Relaxed structures: AgI

One point defect at a time was put into AgI: Ag vacancy (site 2 of 2); I vacancy (site 1 of 2); I vacancy (site 2 of 2). The perfect cell has 32 atoms. Its lattice was held, and the atoms relaxed.

AgI (P63mc), relaxed in r2SCAN+D3(BJ):
{"group": "P6_3mc", "cell": {"a": 4.458, "c": 14.867}, "sites": [["Ag", "2a", 0, 0, 0.0008], ["Ag", "2b", "1/3", "2/3", 0.896], ["I", "2a", 0, 0, 0.3078], ["I", "2b", "1/3", "2/3", 0.0893]]}

AgI (P63mc), relaxed in rVV10:
{"group": "P6_3mc", "cell": {"a": 4.52, "c": 14.769}, "sites": [["Ag", "2a", 0, 0, 0.4976], ["Ag", "2b", "1/3", "2/3", 0.1057], ["I", "2a", 0, 0, 0.1958], ["I", "2b", "1/3", "2/3", 0.907]]}

A neutral Ag vacancy (site 2 of 2) in AgI (P63mc), 32-atom cell, relaxed in r2SCAN+D3(BJ):
{"group": "P3m1", "cell": {"a": 8.916, "c": 14.867}, "sites": [["Ag", "1b", "1/3", "2/3", 0.4994], ["Ag", "1b", "1/3", "2/3", 0.9973], ["Ag", "1c", "2/3", "1/3", 0.6009], ["Ag", "3d", 0.1666, 0.3331, 0.6034], ["Ag", "3d", 0.3231, 0.1616, 0.999], ["Ag", "3d", 0.335, 0.1675, 0.4976], ["Ag", "3d", 0.5071, 0.0142, 0.112], ["I", "1a", 0, 0, 0.9128], ["I", "1b", "1/3", "2/3", 0.1882], ["I", "1b", "1/3", "2/3", 0.6923], ["I", "1c", "2/3", "1/3", 0.4076], ["I", "3d", 0.1669, 0.3339, 0.4104], ["I", "3d", 0.3152, 0.1576, 0.1873], ["I", "3d", 0.3345, 0.1672, 0.6908], ["I", "3d", 0.5011, 0.0023, 0.9144]]}

A neutral Ag vacancy (site 2 of 2) in AgI (P63mc), 32-atom cell, relaxed in rVV10:
{"group": "P3m1", "cell": {"a": 9.039, "c": 14.769}, "sites": [["Ag", "1b", "1/3", "2/3", 0.4983], ["Ag", "1b", "1/3", "2/3", 0.9954], ["Ag", "1c", "2/3", "1/3", 0.6019], ["Ag", "3d", 0.1665, 0.333, 0.6059], ["Ag", "3d", 0.3227, 0.1613, 0.9972], ["Ag", "3d", 0.3357, 0.1679, 0.4955], ["Ag", "3d", 0.5078, 0.0155, 0.1156], ["I", "1a", 0, 0, 0.9086], ["I", "1b", "1/3", "2/3", 0.1915], ["I", "1b", "1/3", "2/3", 0.6965], ["I", "1c", "2/3", "1/3", 0.4023], ["I", "3d", 0.1671, 0.3342, 0.4069], ["I", "3d", 0.3101, 0.1551, 0.19], ["I", "3d", 0.3351, 0.1675, 0.6943], ["I", "3d", 0.5012, 0.0023, 0.9109]]}

A neutral I vacancy (site 1 of 2) in AgI (P63mc), 32-atom cell, spin-polarized, relaxed in r2SCAN+D3(BJ):
{"group": "P3m1", "cell": {"a": 8.916, "c": 14.867}, "sites": [["Ag", "1a", 0, 0, 0.0162], ["Ag", "1a", 0, 0, 0.4988], ["Ag", "1b", "1/3", "2/3", 0.6022], ["Ag", "1c", "2/3", "1/3", 0.1015], ["Ag", "3d", 0.0012, 0.5006, 0.9971], ["Ag", "3d", 0.1578, 0.3155, 0.1088], ["Ag", "3d", 0.3332, 0.1666, 0.6019], ["Ag", "3d", 0.5006, 0.0012, 0.4975], ["I", "1a", 0, 0, 0.6908], ["I", "1b", "1/3", "2/3", 0.4096], ["I", "1c", "2/3", "1/3", 0.9094], ["I", "3d", 0, 0.5, 0.6905], ["I", "3d", 0.0014, 0.5007, 0.1902], ["I", "3d", 0.1635, 0.327, 0.9139], ["I", "3d", 0.3319, 0.1659, 0.4082]]}

A neutral I vacancy (site 1 of 2) in AgI (P63mc), 32-atom cell, spin-polarized, relaxed in rVV10:
{"group": "P3m1", "cell": {"a": 9.039, "c": 14.769}, "sites": [["Ag", "1a", 0, 0, 0.0175], ["Ag", "1a", 0, 0, 0.4969], ["Ag", "1b", "1/3", "2/3", 0.604], ["Ag", "1c", "2/3", "1/3", 0.1023], ["Ag", "3d", 0.0016, 0.5008, 0.9945], ["Ag", "3d", 0.158, 0.3161, 0.112], ["Ag", "3d", 0.3334, 0.1667, 0.604], ["Ag", "3d", 0.5008, 0.0016, 0.4957], ["I", "1a", 0, 0, 0.6945], ["I", "1b", "1/3", "2/3", 0.4059], ["I", "1c", "2/3", "1/3", 0.905], ["I", "3d", 0.0004, 0.5002, 0.6944], ["I", "3d", 0.0006, 0.5003, 0.1935], ["I", "3d", 0.1629, 0.3257, 0.9106], ["I", "3d", 0.3317, 0.1658, 0.4043]]}

A neutral I vacancy (site 2 of 2) in AgI (P63mc), 32-atom cell, spin-polarized, relaxed in r2SCAN+D3(BJ):
{"group": "P3m1", "cell": {"a": 8.916, "c": 14.867}, "sites": [["Ag", "1a", 0, 0, 0.0869], ["Ag", "1b", "1/3", "2/3", 0.0021], ["Ag", "1b", "1/3", "2/3", 0.4998], ["Ag", "1c", "2/3", "1/3", 0.6074], ["Ag", "3d", 0.1669, 0.3337, 0.6047], ["Ag", "3d", 0.3147, 0.1574, 0.9936], ["Ag", "3d", 0.3334, 0.1667, 0.5018], ["Ag", "3d", 0.5005, 0.0009, 0.106], ["I", "1b", "1/3", "2/3", 0.194], ["I", "1b", "1/3", "2/3", 0.6931], ["I", "1c", "2/3", "1/3", 0.4135], ["I", "3d", 0.1662, 0.3324, 0.4122], ["I", "3d", 0.327, 0.1635, 0.1887], ["I", "3d", 0.3311, 0.1655, 0.6951], ["I", "3d", 0.5005, 0.001, 0.9128]]}

A neutral I vacancy (site 2 of 2) in AgI (P63mc), 32-atom cell, spin-polarized, relaxed in rVV10:
{"group": "P3m1", "cell": {"a": 9.039, "c": 14.769}, "sites": [["Ag", "1a", 0, 0, 0.0856], ["Ag", "1b", "1/3", "2/3", 0.0018], ["Ag", "1b", "1/3", "2/3", 0.4975], ["Ag", "1c", "2/3", "1/3", 0.6101], ["Ag", "3d", 0.1669, 0.3339, 0.6066], ["Ag", "3d", 0.3147, 0.1574, 0.99], ["Ag", "3d", 0.334, 0.167, 0.5002], ["Ag", "3d", 0.5006, 0.0012, 0.1089], ["I", "1b", "1/3", "2/3", 0.1984], ["I", "1b", "1/3", "2/3", 0.6965], ["I", "1c", "2/3", "1/3", 0.4093], ["I", "3d", 0.0002, 0.5001, 0.9095], ["I", "3d", 0.1659, 0.3318, 0.4083], ["I", "3d", 0.3257, 0.1629, 0.1916], ["I", "3d", 0.3304, 0.1652, 0.6991]]}
